Crystal record: Bi2Sb2SeTe5 (Imm2)

Bi2Sb2SeTe5 was derived from Sb4SeTe5 (Imm2; itself made from Sb2Te3 by substitution) by replacing 50% of the Sb by Bi in an ordered pattern.

The geometry is from r2SCAN (VASP, 450 eV cutoff) under symmetry constraints. Single-point runs followed with the hybrid HSE06 (VASP). Values from PBEsol (VASP) and the machine-learned potential SevenNet-0 follow a separate relaxation.

Computing times, on virtual CPUs of a shared Intel Xeon server
Method | k-points | One run
r2SCAN (VASP) | 7×7×7 | not given
r2SCAN (GPAW) | 7×7×7 | 43 min on 8 CPUs
PBEsol (VASP) | 7×7×7 | not given
r2SCAN+rVV10 (VASP) | 7×7×7 | not given
OFR2 (VASP) | 7×7×7 | not given
HSE06 (VASP) | 8×8×8 | not given
SevenNet-0 | n/a | under 1 s on 1 CPU
One run is the wall time to compute the 10-atom cell from scratch, at fixed geometry with those k-points, plus any analysis of its bands, orbitals and charges, which differs between methods. HSE06 (VASP) takes its exact exchange from every second k-point along each axis.

A machine-learned potential finds that this structure, once disturbed, distorts and gains at least 85 meV per atom. HSE06 tends to make a metal's bands too wide and its moments too large, so a GGA is often nearer to measurement. The density of states is a broadened average over interpolated bands, and can be 20% or more from the value at the Fermi level itself.

The crystal is orthorhombic (Imm2). Its primitive cell in POSCAR format:
Bi2Sb2SeTe5
1.0
-4.329 0 0
0 6.381 0
2.1645 -3.1905 -11.7154
Se Bi Sb Te
1 2 2 5
Direct
0.6918 0.6918 0.3836
0.1084 0.6084 0.2169
0.9 0.4 0.8001
0.3005 0.8005 0.6009
0.6948 0.1948 0.3896
0.8876 0.8876 0.7753
0.1078 0.1078 0.2156
0.3056 0.3056 0.6111
0.5045 0.5045 0.0091
0.4989 0.9989 0.9978

Formation energy (eV/atom): r2SCAN gives −0.021, PBEsol gives −0.049, SevenNet-0 gives −0.090
Volume per atom (Å³): r2SCAN gives 32.36, PBEsol gives 30.63, SevenNet-0 gives 32.80
Density of states within 0.4 eV of E_F (states/eV per atom): r2SCAN gives 0.54, HSE06 gives 0.48, PBEsol gives 0.59

It has no band gap in r2SCAN, and the states at the Fermi level are mainly Te p, Bi p and Sb p. It has none in HSE06 either.

At 0 K, SevenNet-0 finds it unstable, with imaginary vibration at the zone centre (down to 61i cm⁻¹).